Relaxed structures: MgZnSe2

In MgZnSe2, one Zn atom in 6 (site 2 of 3) was replaced by Al, Ga or In. All runs used one cell of 24 atoms, in which the atoms and the lattice relaxed.

MgZnSe2 (P1), relaxed in r2SCAN:
24
Lattice="0.0009 4.0989 6.6844 -0.0007 4.099 -6.6844 -10.7238 -2.0498 -0.0012" pbc="T T T"
Se -2.378 4.099 -5.812
Mg -5.882 2.049 -3.341
Mg -9.602 4.098 -3.34
Zn -2.387 4.099 -3.326
Se -8.315 2.049 -2.56
Se -1.292 2.049 -2.47
Se -1.291 6.148 -2.47
Se -4.667 4.099 -2.449
Zn -4.688 0 0.012
Mg -8.342 2.049 -0.005
Zn -1.271 2.049 0.004
Zn -4.688 4.099 0.012
Mg -8.342 6.148 -0.005
Zn -1.271 6.148 0.004
Se -9.653 0 0.783
Se -5.868 2.05 0.772
Se -9.652 4.099 0.783
Se -5.867 6.149 0.772
Se -2.377 4.099 0.873
Mg -5.881 2.049 3.344
Mg -9.602 4.098 3.344
Zn -2.386 4.099 3.359
Se -8.314 2.049 4.124
Se -4.666 4.099 4.235

MgZnSe2 (P1), relaxed in PBEsol:
24
Lattice="0.0017 4.0796 6.6475 -0.0012 4.0796 -6.6475 -10.707 -2.0404 -0.0023" pbc="T T T"
Se -2.376 4.079 -5.779
Mg -5.864 2.04 -3.323
Mg -9.596 4.079 -3.317
Zn -2.381 4.079 -3.31
Se -8.294 2.039 -2.552
Se -1.302 2.04 -2.454
Se -1.301 6.119 -2.454
Se -4.643 4.08 -2.43
Zn -4.673 0 0.015
Mg -8.328 2.039 0.002
Zn -1.281 2.04 0.003
Zn -4.673 4.08 0.015
Mg -8.328 6.119 0.002
Zn -1.28 6.119 0.003
Se -9.659 0 0.772
Se -5.848 2.04 0.756
Se -9.658 4.079 0.772
Se -5.848 6.12 0.756
Se -2.375 4.079 0.869
Mg -5.862 2.04 3.325
Mg -9.595 4.079 3.33
Zn -2.379 4.079 3.337
Se -8.293 2.039 4.095
Se -4.642 4.08 4.218

Al substituting for Zn (site 2 of 3) in MgZnSe2 (P1), 1 in 6, relaxed in r2SCAN:
24
Lattice="-0.0156 4.2156 6.6474 0.015 4.2156 -6.6474 -10.608 -2.107 0.0248" pbc="T T T"
Se -2.341 4.215 -5.83
Mg -5.808 2.12 -3.266
Mg -9.487 4.211 -3.296
Zn -2.36 4.217 -3.309
Se -8.247 2.104 -2.533
Se -1.305 2.122 -2.489
Se -1.304 6.31 -2.487
Se -4.639 4.217 -2.424
Mg -8.275 2.101 0.029
Zn -1.282 2.142 -0.015
Mg -8.261 6.331 0.014
Zn -1.274 6.289 -0.012
Al -4.693 0.001 0.089
Zn -4.63 4.216 0.054
Se -9.527 -0.01 0.785
Se -5.75 2.107 0.779
Se -9.512 4.226 0.778
Se -5.745 6.326 0.781
Se -2.306 4.216 0.869
Mg -9.506 4.221 3.343
Zn -2.312 4.215 3.35
Mg -5.824 2.096 3.378
Se -8.267 2.112 4.102
Se -4.643 4.215 4.283

Al substituting for Zn (site 2 of 3) in MgZnSe2 (P1), 1 in 6, relaxed in PBEsol:
24
Lattice="-0.0121 4.1782 6.6233 0.0133 4.1797 -6.6242 -10.6415 -2.0911 0.0208" pbc="T T T"
Se -2.336 4.18 -5.807
Mg -5.831 2.096 -3.255
Mg -9.53 4.173 -3.279
Zn -2.367 4.18 -3.308
Se -8.268 2.085 -2.524
Se -1.32 2.103 -2.476
Se -1.318 6.256 -2.476
Se -4.633 4.18 -2.423
Mg -8.3 2.083 0.037
Zn -1.273 2.122 -0.021
Zn -4.618 4.177 0.036
Zn -1.269 6.236 -0.02
Mg -8.284 6.271 0.018
Al -4.697 -0.002 0.096
Se -9.578 -0.012 0.78
Se -5.772 2.104 0.765
Se -9.569 4.188 0.772
Se -5.767 6.25 0.77
Se -2.315 4.179 0.863
Mg -9.547 4.183 3.336
Zn -2.325 4.178 3.332
Mg -5.843 2.081 3.363
Se -8.284 2.092 4.083
Se -4.632 4.177 4.264

Ga substituting for Zn (site 2 of 3) in MgZnSe2 (P1), 1 in 6, spin-polarized, relaxed in r2SCAN:
24
Lattice="-0.0059 4.1487 6.6844 0.0124 4.1507 -6.6857 -10.7683 -2.0834 0.0151" pbc="T T T"
Se -2.278 4.166 -5.797
Mg -5.913 2.046 -3.318
Mg -9.631 4.145 -3.326
Zn -2.36 4.151 -3.317
Se -8.357 2.072 -2.549
Se -1.292 2.068 -2.475
Se -4.679 4.145 -2.501
Se -1.292 6.234 -2.482
Mg -8.396 2.1 0.008
Zn -1.226 2.09 -0.002
Zn -4.679 4.139 -0.034
Mg -8.412 6.178 0.018
Zn -1.269 6.217 -0.007
Ga -4.766 -0.009 0.116
Se -9.647 0.001 0.792
Se -5.934 2.201 0.799
Se -9.718 4.129 0.808
Se -2.371 4.145 0.843
Se -5.941 6.076 0.797
Zn -2.383 4.152 3.335
Mg -5.921 2.097 3.373
Mg -9.636 4.14 3.371
Se -8.365 2.062 4.145
Se -4.665 4.148 4.227

Ga substituting for Zn (site 2 of 3) in MgZnSe2 (P1), 1 in 6, spin-polarized, relaxed in PBEsol:
24
Lattice="-0.0054 4.1298 6.6447 0.0127 4.1315 -6.6458 -10.7552 -2.0749 0.0148" pbc="T T T"
Se -2.28 4.148 -5.765
Mg -5.897 2.032 -3.297
Mg -9.629 4.125 -3.304
Zn -2.352 4.131 -3.301
Se -8.339 2.063 -2.54
Se -1.303 2.058 -2.461
Se -4.656 4.125 -2.488
Se -1.303 6.206 -2.467
Mg -8.384 2.093 0.017
Zn -1.235 2.082 -0.005
Zn -4.66 4.118 -0.039
Mg -8.402 6.145 0.027
Zn -1.282 6.188 -0.008
Ga -4.755 -0.01 0.13
Se -9.655 0 0.777
Se -5.912 2.189 0.783
Se -9.73 4.109 0.8
Se -2.369 4.125 0.838
Se -5.92 6.049 0.778
Zn -2.377 4.133 3.312
Mg -5.905 2.091 3.356
Mg -9.63 4.12 3.361
Se -8.347 2.05 4.115
Se -4.64 4.129 4.221

In substituting for Zn (site 2 of 3) in MgZnSe2 (P1), 1 in 6, spin-polarized, relaxed in r2SCAN:
24
Lattice="0.0032 4.173 6.7077 0.0073 4.1761 -6.7096 -10.8529 -2.101 0.0037" pbc="T T T"
Se -2.145 4.204 -5.765
Mg -9.713 4.172 -3.35
Mg -5.98 2.056 -3.338
Zn -2.343 4.179 -3.299
Se -8.439 2.085 -2.579
Se -1.296 2.073 -2.475
Se -4.704 4.166 -2.543
Se -1.298 6.289 -2.484
Zn -4.703 4.156 -0.065
Mg -8.48 2.12 -0.022
Zn -1.192 2.122 0
Mg -8.531 6.195 0.002
Zn -1.255 6.25 -0.005
In -4.793 -0.033 0.174
Se -9.697 0.012 0.785
Se -6.055 2.308 0.814
Se -9.802 4.129 0.807
Se -2.386 4.174 0.822
Se -6.089 5.984 0.815
Zn -2.385 4.181 3.324
Mg -5.979 2.106 3.379
Mg -9.706 4.159 3.374
Se -4.689 4.171 4.142
Se -8.435 2.07 4.152

In substituting for Zn (site 2 of 3) in MgZnSe2 (P1), 1 in 6, spin-polarized, relaxed in PBEsol:
24
Lattice="0.0018 4.1568 6.6617 0.0086 4.158 -6.6624 -10.8326 -2.0923 0.0056" pbc="T T T"
Se -2.157 4.185 -5.742
Mg -5.955 2.04 -3.305
Mg -9.703 4.155 -3.322
Zn -2.331 4.16 -3.287
Se -8.414 2.077 -2.57
Se -1.306 2.065 -2.463
Se -4.675 4.149 -2.536
Se -1.308 6.259 -2.471
Zn -4.664 4.14 -0.081
Mg -8.465 2.115 -0.015
Zn -1.202 2.116 -0.006
Mg -8.515 6.165 0.013
Zn -1.27 6.221 -0.011
In -4.801 -0.029 0.216
Se -9.7 0.011 0.769
Se -6.03 2.318 0.802
Se -9.808 4.113 0.799
Se -2.378 4.155 0.821
Se -6.06 5.945 0.801
Zn -2.381 4.164 3.306
Mg -5.958 2.106 3.368
Mg -9.695 4.141 3.363
Se -8.412 2.059 4.119
Se -4.663 4.154 4.158
